Tetragonal RuNi2Cu2Al5 from first principles

This crystal was derived from CoNi2Cu2Al5 (P4mm; itself made from NiAl by substitution) by replacing Co by Ru.

How was it computed?
Structure relaxed by r2SCAN in a DFT program. Relaxed separately: PBEsol and the machine-learned potential PET-OMat-S.

Computing times, on virtual CPUs of a shared AMD EPYC server
Method | k-points | One run
r2SCAN | 11×11×2 | 57 s on 1 CPU
PBEsol | 11×11×2 | 30 s on 1 CPU
r2SCAN (second run) | 11×11×2 | 36 s on 1 CPU
PET-OMat-S | n/a | under 1 s on 1 CPU
One run is the wall time to compute the 10-atom cell from scratch, at fixed geometry with those k-points, plus any analysis of its bands, orbitals and charges, which differs between methods.

The properties listed below are for a state with no moment on Ni. The density of states is a broadened average over interpolated bands, and can be 20% or more from the value at the Fermi level itself.

What does the calculation predict?
Formation energy (eV/atom): r2SCAN gives −0.534, PBEsol gives −0.506, PET-OMat-S gives −0.498
Volume per atom (Å³): r2SCAN gives 12.55, PBEsol gives 12.51, PET-OMat-S gives 12.85
Bulk modulus (GPa): r2SCAN gives 165, PBEsol gives 162, PET-OMat-S gives 146
Density of states at E_F (states/eV per atom): r2SCAN gives 0.25, PBEsol gives 0.28
Shear modulus (GPa): r2SCAN gives 92, PBEsol gives 85, PET-OMat-S gives 72
Debye temperature from elasticity (K): r2SCAN gives 543, PBEsol gives 521, PET-OMat-S gives 483

It has no band gap in r2SCAN.

What is known of its stability?
At 0 K, PBEsol finds no imaginary vibration at the zone centre.

Where are the atoms?
{"space_group": "P4mm (No. 99)", "abc_angstrom": [2.981, 2.981, 14.119], "angles": [90, 90, 90], "sites": [["Al", "1b", 0.5, 0.5, 0.1026], ["Al", "1b", 0.5, 0.5, 0.3085], ["Al", "1b", 0.5, 0.5, 0.4998], ["Al", "1b", 0.5, 0.5, 0.6957], ["Al", "1b", 0.5, 0.5, 0.8938], ["Ru", "1a", 0, 0, 0.7968], ["Ni", "1a", 0, 0, 0.4023], ["Ni", "1a", 0, 0, 0.594], ["Cu", "1a", 0, 0, 0.0009], ["Cu", "1a", 0, 0, 0.2056]]}